Crystal record: Cu6HfFeSb4 (I4mm)

Cu6HfFeSb4 was modelled from Cu3MnSb2 (P4mm; itself made from Cu2Sb by substitution) by replacing Mn by Fe, then replacing 50% of the Fe by Hf in an ordered pattern.

Method
PBE: plane-wave DFT (VASP), gave the structure
MACE-MPA-0: machine-learned potential, relaxed for itself

Computing times, on virtual CPUs of a shared server
Method | k-points | One run
PBE (VASP) | 6×6×6 | 4.1 min on 8 CPUs
MACE-MPA-0 | n/a | under 1 s on 1 CPU
One run is the wall time to compute the 12-atom cell from scratch, at fixed geometry with those k-points, plus any analysis of its bands, orbitals and charges, which differs between methods.

The density of states is a broadened average over interpolated bands, and can be 20% or more from the value at the Fermi level itself. The spins were started parallel, and another order may lie lower.

Structure
The crystal is tetragonal (I4mm). Its primitive cell in extended XYZ format, in Å:
12
Lattice="-4.0697 4.0697 0 -4.0697 -4.0697 0 4.0697 0 6.4288" pbc="T T T"
Hf 0 0 4.536
Fe -4.07 0 4.886
Cu -4.07 -1.976 0.07
Cu -4.07 1.976 0.07
Cu -6.046 0 0.07
Cu -2.093 0 0.07
Cu -2.035 -2.035 1.727
Cu -2.035 2.035 1.727
Sb -2.035 -2.035 4.474
Sb -2.035 2.035 4.474
Sb 0 0 1.683
Sb -4.07 0 1.931

Stability
At 0 K, MACE-MPA-0 finds almost no stiffness against one strain. In PBE it is unstable against its elements.

Properties
Property | Method and value
Formation energy (eV/atom) | PBE gives 0.049, MACE-MPA-0 gives 0.061
Spin moment per atom (μB) | PBE gives 0.24
Volume per atom (Å³) | PBE gives 17.75, MACE-MPA-0 gives 17.60
Density of states within 0.4 eV of E_F (states/eV per atom) | PBE gives 0.48

It has no band gap in PBE.